MnSnSe3 (R3)

MnSnSe3 was modelled from MnSnTe3 (R3; itself made from Cr2Se3 by substitution) by replacing Te by Se.

PBE: plane-wave DFT (GPAW), gave the structure
HSE06: hybrid DFT (VASP), at the PBE geometry
MACE-MPA-0: machine-learned potential, relaxed for itself
r2SCAN: meta-GGA DFT (VASP), at the PBE geometry

Computing times, on virtual CPUs of a shared server
Method | k-points | One run
PBE (GPAW) | 5×5×5 | 2.2 min on 8 CPUs
r2SCAN (VASP) | 5×5×5 | not given
HSE06 (VASP) | 3×3×3 | not given
MACE-MPA-0 | n/a | under 1 s on 1 CPU
One run is the wall time to compute the 10-atom cell from scratch, at fixed geometry with those k-points, plus any analysis of its bands, orbitals and charges, which differs between methods.

The density of states is a broadened average over interpolated bands, and can be 20% or more from the value at the Fermi level itself. The formation energy's elemental references include antiferromagnetic fcc Mn. Bulk MnSnSe3 was computed with parallel spins. At its relaxed geometry under PBE, one antiparallel start ends about 70 meV per magnetic atom higher, and no other order was tried.

Trigonal, R3 (No. 146, hexagonal axes), with a = 6.773 Å, c = 18.676 Å
Mn 3a (0, 0, 0.4953), 3a (0, 0, 0.6704)
Sn 3a (0, 0, 0.0104), 3a (0, 0, 0.3178)
Se 9b (0.3697, 0.0116, 0.0814), 9b (0.0328, 0.6441, 0.2540)

Property | Method and value
Formation energy (eV/atom) | PBE gives −0.367, MACE-MPA-0 gives −0.393
Spin moment per atom (μB) | PBE gives 0.69, HSE06 gives 0.76, r2SCAN gives 0.77
Volume per atom (Å³) | PBE gives 24.73, MACE-MPA-0 gives 24.85
Bulk modulus (GPa) | MACE-MPA-0 gives 32
Density of states at E_F (states/eV per atom) | PBE gives 0.41, r2SCAN gives 0.42

It has no band gap in PBE, and the states at the Fermi level are mainly Mn d and Se p.

At 0 K, MACE-MPA-0 finds no imaginary vibration in a supercell of 80 atoms.